Tetragonal Lu2MnIn8 from first principles

The starting structure is that of Nd2CoIn8 (P4/mmm), with Co replaced by Mn, and Nd replaced by Lu.

Method
VASP relaxed the atoms and the lattice in PBE, with PBE PAW potentials (Mn_pv, In_d, Lu_3), a 520 eV cutoff, Gaussian smearing of 0.1 eV and 6×6×1 k-points along the computed cell's own vectors. The spins are collinear and spin–orbit coupling is left out, so no moment has an orbital part. An atom's moment is the part within a sphere round it, so the atoms' moments needn't add up to the cell's. In a test, such moments on V to Ni lay typically 0.2 to 0.4 μB from measured ordered moments. In a test, a search of spin orders like the one below ended with antiparallel spins for three in four known antiferromagnets, and with parallel ones for seven in eight ferromagnets.

Computing times, on virtual CPUs of a shared Intel Xeon server
Method | k-points | Work | Runs | Total CPU time
PBE (VASP) | 6×6×1 | 1 cell of 22 atoms, relaxed | 15 | 14 h
A total includes any relaxation, mostly from another method's geometry, and further runs for band edges, spin states, other properties or references, whose cells and meshes can differ.

The PBE formation energy is against the pure elements, each relaxed by the same method, and has no fitted corrections. In a test on known compounds, such values lay typically 0.05 eV per atom from measured enthalpies, and over 0.18 in one case of ten. It doesn't show whether the crystal is stable against other compounds.

Structure
The crystal is tetragonal (P4/mmm). Its 22-atom cell in POSCAR format:
Lu2MnIn8
1.0
4.6605 0 0
0 4.6605 0
0 0 24.2356
Mn In Lu
2 16 4
Direct
0 0 0
0 0 0.5
0.5 0 0.4366
0 0.5 0.4366
0.5 0 0.0634
0 0.5 0.0634
0.5 0 0.25
0 0.5 0.25
0.5 0.5 0.3445
0.5 0.5 0.1555
0.5 0 0.9366
0 0.5 0.9366
0.5 0 0.5634
0 0.5 0.5634
0.5 0 0.75
0 0.5 0.75
0.5 0.5 0.8445
0.5 0.5 0.6555
0 0 0.3454
0 0 0.1546
0 0 0.8454
0 0 0.6546

Spin moments in μB, in the same order of atoms:
PBE: 3.18 −3.18 0.04 0.04 −0.04 −0.04 0.00 0.00 0.00 0.00 −0.04 −0.04 0.04 0.04 0.00 0.00 0.00 0.00 0.04 −0.04 −0.04 0.04

Results
Property | Method and value
Net spin moment of the 22-atom cell | PBE gives 0.00 μB
Formation energy | PBE gives −0.197 eV/atom
Volume | PBE gives 23.93 Å³ per atom

In PBE the state given has antiparallel spins that cancel, and no gap or one of under 0.1 eV. Its spins started with sizes of 4 μB on Mn. The cell was doubled to hold this order. The crystal was first relaxed from a start with parallel spins, and two other patterns of signs were then tried at that geometry. The lower lay 11 meV per atom of Mn below the first state, so it was relaxed in its turn and is the one given. The first had parallel spins, with a net moment of 5.68 μB for this cell. An order that wasn't tried may lie lower. The relaxation kept the symmetry of the atoms and their starting spins. Any distortions of under 0.02 Å were then averaged out.